Relaxed structures: Zr2MoSi2

One point defect at a time was put into Zr2MoSi2: Si vacancy; Zr vacancy; Mo vacancy. The perfect cell has 30 atoms. Its lattice was held, and the atoms relaxed.

A neutral Si vacancy in Zr2MoSi2 (P4/mbm), 30-atom cell, relaxed in r2SCAN:
{"group": "Amm2", "cell": {"a": 11.397, "b": 9.493, "c": 9.493}, "sites": [["Mo", "4d", 0, 0.2496, 0.2496], ["Mo", "8f", 0.3305, 0.2496, 0.2496], ["Si", "2a", 0, 0, 0.1188], ["Si", "4c", 0.3302, 0, 0.8729], ["Si", "4c", 0.3331, 0, 0.1281], ["Si", "4d", 0, 0.1281, 0.5005], ["Si", "8f", 0.3315, 0.1269, 0.5007], ["Zr", "2b", 0.5, 0, 0.3264], ["Zr", "2b", 0.5, 0, 0.675], ["Zr", "4c", 0.1624, 0, 0.6768], ["Zr", "4c", 0.1626, 0, 0.3241], ["Zr", "4e", 0.5, 0.175, 0.0002], ["Zr", "8f", 0.1646, 0.1751, 0.0007]]}

A neutral Si vacancy in Zr2MoSi2 (P4/mbm), 30-atom cell, relaxed in PBEsol:
{"group": "Amm2", "cell": {"a": 11.281, "b": 9.435, "c": 9.435}, "sites": [["Mo", "4d", 0, 0.249, 0.2496], ["Mo", "8f", 0.3302, 0.2495, 0.2498], ["Si", "2a", 0, 0, 0.1186], ["Si", "4c", 0.3306, 0, 0.8722], ["Si", "4c", 0.3329, 0, 0.1285], ["Si", "4d", 0, 0.1285, 0.5008], ["Si", "8f", 0.3313, 0.1275, 0.5011], ["Zr", "2b", 0.5, 0, 0.3267], ["Zr", "2b", 0.5, 0, 0.6747], ["Zr", "4c", 0.1617, 0, 0.6777], ["Zr", "4c", 0.1627, 0, 0.3242], ["Zr", "4e", 0.5, 0.1749, 0.0001], ["Zr", "8f", 0.1644, 0.1745, 0.9995]]}

A neutral Zr vacancy in Zr2MoSi2 (P4/mbm), 30-atom cell, relaxed in r2SCAN:
{"group": "Amm2", "cell": {"a": 11.397, "b": 9.493, "c": 9.493}, "sites": [["Mo", "4e", 0.5, 0.2498, 0.7497], ["Mo", "8f", 0.1685, 0.2472, 0.2516], ["Si", "2b", 0.5, 0, 0.1283], ["Si", "2b", 0.5, 0, 0.875], ["Si", "4c", 0.1552, 0, 0.8581], ["Si", "4c", 0.1664, 0, 0.1232], ["Si", "4e", 0.5, 0.1274, 0.4997], ["Si", "8f", 0.163, 0.1247, 0.5082], ["Zr", "2a", 0, 0, 0.3239], ["Zr", "4c", 0.3308, 0, 0.3267], ["Zr", "4c", 0.3348, 0, 0.6765], ["Zr", "4d", 0, 0.1762, 0.9986], ["Zr", "8f", 0.3313, 0.1754, 0.9983]]}

A neutral Zr vacancy in Zr2MoSi2 (P4/mbm), 30-atom cell, relaxed in PBEsol:
{"group": "Amm2", "cell": {"a": 11.281, "b": 9.435, "c": 9.435}, "sites": [["Mo", "4e", 0.5, 0.2499, 0.7498], ["Mo", "8f", 0.1681, 0.2467, 0.252], ["Si", "2b", 0.5, 0, 0.129], ["Si", "2b", 0.5, 0, 0.8745], ["Si", "4c", 0.1524, 0, 0.8554], ["Si", "4c", 0.1665, 0, 0.1231], ["Si", "4e", 0.5, 0.1281, 0.4998], ["Si", "8f", 0.1623, 0.125, 0.5089], ["Zr", "2a", 0, 0, 0.3237], ["Zr", "4c", 0.3303, 0, 0.3271], ["Zr", "4c", 0.3346, 0, 0.6764], ["Zr", "4d", 0, 0.1757, 0.9997], ["Zr", "8f", 0.3309, 0.1751, 0.9979]]}

A neutral Mo vacancy in Zr2MoSi2 (P4/mbm), 30-atom cell, relaxed in r2SCAN:
{"group": "P4/m", "cell": {"a": 6.712, "c": 11.397}, "sites": [["Mo", "1c", 0.5, 0.5, 0], ["Mo", "2g", 0, 0, 0.3403], ["Mo", "2h", 0.5, 0.5, 0.3277], ["Si", "4j", 0.1283, 0.3798, 0], ["Si", "8l", 0.1272, 0.3732, 0.333], ["Zr", "4k", 0.1751, 0.675, 0.5], ["Zr", "8l", 0.1746, 0.6782, 0.1659]]}

A neutral Mo vacancy in Zr2MoSi2 (P4/mbm), 30-atom cell, relaxed in PBEsol:
{"group": "P4/m", "cell": {"a": 6.671, "c": 11.281}, "sites": [["Mo", "1c", 0.5, 0.5, 0], ["Mo", "2g", 0, 0, 0.3405], ["Mo", "2h", 0.5, 0.5, 0.328], ["Si", "4j", 0.1286, 0.3782, 0], ["Si", "8l", 0.1279, 0.3726, 0.333], ["Zr", "4k", 0.175, 0.6747, 0.5], ["Zr", "8l", 0.1742, 0.6776, 0.1661]]}
